Relaxed structures: Cs3NbO8

One point defect at a time was put into Cs3NbO8: O vacancy (site 1 of 2); Cs vacancy (8-fold site); F interstitial. The perfect cell has 24 atoms. Its lattice was held, and the atoms relaxed.

Cs3NbO8 (I-42m), relaxed in r2SCAN:
{"group": "I-42m", "cell": {"a": 7.438, "c": 8.28}, "sites": [["Cs", "2b", 0, 0, 0.5], ["Cs", "4d", 0, 0.5, 0.25], ["Nb", "2a", 0, 0, 0], ["O", "8i", 0.1297, 0.1297, 0.8224], ["O", "8i", 0.1953, 0.1953, 0.9807]]}

A neutral O vacancy (site 1 of 2) in Cs3NbO8 (I-42m), 24-atom cell, relaxed in r2SCAN:
23
Lattice="-7.438 0 0 0 -7.438 0 0 0 8.2801" pbc="T T T"
Cs -3.766 -3.672 0.011
Nb -7.399 -0.039 0.035
O -1.416 -6.022 0.218
O -5.949 -1.489 0.17
O -0.914 -6.524 1.521
O -6.421 -1.017 1.493
Cs -3.695 -7.343 2.071
Cs -0.095 -3.743 2.071
O -4.748 -4.605 2.676
O -2.833 -2.69 2.676
O -5.121 -5.263 3.948
O -2.175 -2.317 3.948
Nb -3.75 -3.688 4.149
Cs -7.382 -0.056 4.186
O -2.255 -5.183 4.508
O -4.897 -2.541 4.924
O -2.857 -4.581 5.737
Cs -3.659 -7.435 6.211
Cs -0.003 -3.779 6.211
O -6.438 -6.509 6.845
O -0.929 -1 6.845
O -5.953 -6.018 8.157
O -1.42 -1.485 8.157

A neutral O vacancy (site 1 of 2) in Cs3NbO8 (I-42m), 24-atom cell, relaxed in PBEsol:
23
Lattice="-7.373 0 0 0 -7.373 0 0 0 8.1878" pbc="T T T"
Cs -3.733 -3.64 0.005
Nb -7.338 -0.035 0.038
O -1.416 -5.957 0.225
O -5.891 -1.482 0.196
O -0.919 -6.454 1.522
O -6.369 -1.004 1.506
Cs -3.674 -7.27 2.02
Cs -0.103 -3.699 2.02
O -4.721 -4.564 2.635
O -2.809 -2.652 2.635
O -5.071 -5.238 3.896
O -2.135 -2.302 3.896
Nb -3.706 -3.667 4.107
Cs -7.34 -0.033 4.142
O -2.22 -5.153 4.47
O -4.843 -2.53 4.918
O -2.813 -4.56 5.696
Cs -7.369 -3.744 6.128
Cs -3.629 -0.004 6.128
O -6.375 -6.448 6.753
O -0.925 -0.998 6.753
O -5.894 -5.954 8.057
O -1.419 -1.479 8.057

A neutral Cs vacancy (8-fold site) in Cs3NbO8 (I-42m), 24-atom cell, spin-polarized, relaxed in r2SCAN:
{"group": "P-42m", "cell": {"a": 7.438, "c": 8.28}, "sites": [["Cs", "1d", 0.5, 0.5, 0], ["Cs", "4m", 0, 0.5, 0.2679], ["Nb", "1a", 0, 0, 0], ["Nb", "1b", 0.5, 0.5, 0.5], ["O", "4n", 0.1353, 0.1353, 0.8297], ["O", "4n", 0.1952, 0.1952, 0.988], ["O", "4n", 0.306, 0.306, 0.4782], ["O", "4n", 0.3711, 0.3711, 0.3213]]}

A neutral Cs vacancy (8-fold site) in Cs3NbO8 (I-42m), 24-atom cell, spin-polarized, relaxed in PBEsol:
{"group": "P-42m", "cell": {"a": 7.373, "c": 8.188}, "sites": [["Cs", "1d", 0.5, 0.5, 0], ["Cs", "4m", 0, 0.5, 0.2692], ["Nb", "1a", 0, 0, 0], ["Nb", "1b", 0.5, 0.5, 0.5], ["O", "4n", 0.1365, 0.1365, 0.8277], ["O", "4n", 0.1966, 0.1966, 0.9874], ["O", "4n", 0.3047, 0.3047, 0.4771], ["O", "4n", 0.3701, 0.3701, 0.3193]]}

A neutral F interstitial in Cs3NbO8 (I-42m), 24-atom cell, spin-polarized, relaxed in r2SCAN:
25
Lattice="-7.438 0 0 0 -7.438 0 0 0 8.2801" pbc="T T T"
O -1.05 -2.061 0.121
O -1.991 -1.129 0.114
O -0.961 -6.504 1.251
O -6.427 -1.038 1.251
Cs -7.37 -3.855 2.16
Cs -3.777 -0.008 2.157
O -4.608 -4.684 2.633
O -2.685 -2.761 2.608
Cs -7.327 -7.404 3.831
O -5.091 -5.168 3.947
O -2.187 -2.263 3.912
Nb -3.632 -3.708 4.089
O -2.191 -5.171 4.241
O -5.095 -2.268 4.241
O -2.665 -4.674 5.554
O -4.598 -2.742 5.554
Cs -3.673 -7.42 6.089
Cs -7.344 -3.75 6.093
F -0.74 -0.817 6.262
O -6.439 -6.516 6.735
O -6.046 -6.124 8.089
Nb -0.056 -0.131 8.069
O -1.387 -5.97 8.243
Cs -3.725 -3.803 8.231
O -5.896 -1.465 8.243

A neutral F interstitial in Cs3NbO8 (I-42m), 24-atom cell, spin-polarized, relaxed in PBEsol:
25
Lattice="-7.373 0 0 0 -7.373 0 0 0 8.1878" pbc="T T T"
O -0.988 -2.019 0.159
O -1.946 -1.066 0.157
O -0.93 -6.387 1.224
O -6.31 -1.005 1.222
Cs -7.313 -3.776 2.205
Cs -3.698 -0.016 2.206
O -4.589 -4.665 2.576
O -2.677 -2.754 2.563
Cs -7.258 -7.335 3.774
O -5.074 -5.151 3.881
O -2.177 -2.253 3.856
Nb -3.621 -3.697 4.043
O -2.181 -5.154 4.202
O -5.078 -2.257 4.202
O -2.656 -4.663 5.509
O -4.587 -2.732 5.509
Cs -7.305 -3.731 6.058
Cs -3.656 -0.007 6.059
F -0.761 -0.836 6.152
O -6.404 -6.478 6.59
O -5.987 -6.063 7.919
Nb -0.067 -0.141 7.95
O -1.375 -5.884 8.149
Cs -3.667 -3.744 8.138
O -5.809 -1.45 8.147
